Crystal record: Ti4Mo2AlSn (R-3m)

The starting structure is that of MoFe2Al (Fm-3m), with half of the Al replaced by Sn and Fe replaced by Ti in one ordered arrangement.

The geometry is from PBE (GPAW, 550 eV cutoff) under symmetry constraints. Single-point runs followed with r2SCAN (VASP). Values from the machine-learned potential SevenNet-l3i5 follow a separate relaxation.

Computing times, on virtual CPUs of a shared server
Method | k-points | One run
PBE (GPAW) | 9×9×9 | 3.9 min on 8 CPUs
r2SCAN (VASP) | 9×9×9 | not given
SevenNet-l3i5 | n/a | under 1 s on 1 CPU
One run is the wall time to compute the 8-atom cell from scratch, at fixed geometry with those k-points, plus any analysis of its bands, orbitals and charges, which differs between methods.

The density of states is a broadened average over interpolated bands, and can be 20% or more from the value at the Fermi level itself.

The crystal is trigonal, R-3m (No. 166, hexagonal axes), with a = 4.541 Å, c = 22.314 Å. Its sites are Al 3a (0, 0, 0); Ti 6c (0, 0, 0.3726), 6c (0, 0, 0.1219); Mo 6c (0, 0, 0.2505); Sn 3b (0, 0, 1/2).

At 0 K, SevenNet-l3i5 finds no imaginary vibration in a supercell of 64 atoms.

Property | Method and value
Formation energy (eV/atom) | PBE gives −0.284, SevenNet-l3i5 gives −0.296
Volume per atom (Å³) | PBE gives 16.61, SevenNet-l3i5 gives 16.34
Bulk modulus (GPa) | SevenNet-l3i5 gives 147
Density of states at E_F (states/eV per atom) | PBE gives 0.54, r2SCAN gives 0.48

It has no band gap in PBE, and the states at the Fermi level are mainly Ti d.